Te3MoO12 (P4/m)

Te3MoO12 was modelled from W3MoO12 (P4; itself made from WO3 by substitution) by replacing W by Te.

Method
The DFT code relaxed the cell in PBEsol, with the DFT code's soft PAW datasets, plane waves to 420 eV, Gaussian smearing of 0.02 eV. That geometry also served for the hybrid HSE06. A copy was also relaxed with the machine-learned potential MACE-MPA-0.

Computing times, on virtual CPUs of a shared Intel Xeon (Granite Rapids) server
Method | k-points | One run
PBEsol | 5×5×3 | 58 s on 1 CPU
r2SCAN | 5×5×3 | 31 s on 1 CPU
HSE06 | 3×3×2 | 79 s on 2 CPUs
MACE-MPA-0 | n/a | under 1 s on 1 CPU
One run is the wall time to compute the 16-atom cell from scratch, at fixed geometry with those k-points, plus any analysis of its bands, orbitals and charges, which differs between methods.

A machine-learned potential finds that this structure, once disturbed, distorts and gains at least 56 meV per atom. The HSE06 k-mesh misses a band edge, which was reached by a step of 0.45 eV along the PBEsol bands. Spin-orbit coupling is left out of the properties listed below, though the crystal holds Te.

Structure
{"space_group": "P4/m (No. 83)", "abc_angstrom": [5.23, 5.23, 7.584], "angles": [90, 90, 90], "sites": [["O", "4k", 0.1937, 0.3042, 0.5], ["O", "4j", 0.3214, 0.1787, 0], ["O", "2g", 0, 0, 0.2513], ["O", "2h", 0.5, 0.5, 0.25], ["Mo", "1b", 0, 0, 0.5], ["Te", "1a", 0, 0, 0], ["Te", "1c", 0.5, 0.5, 0], ["Te", "1d", 0.5, 0.5, 0.5]]}

Te has 6 O at 1.90 to 1.92 Å; Mo has 6 O at 1.89 Å.

Stability
At 0 K, MACE-MPA-0 finds it unstable, with imaginary vibration at the zone centre (down to 141i cm⁻¹).

Properties
Band gap (eV): PBEsol gives 0.86, HSE06 gives 2.37
Formation energy (eV/atom): PBEsol gives −1.070
Volume per atom (Å³): PBEsol gives 12.97, MACE-MPA-0 gives 13.39
Harmonic-mean electron mass (m_e): PBEsol gives 0.690

In PBEsol the gap is direct; the valence edge is mainly O p; the conduction edge is mainly O p, Te s and Mo d.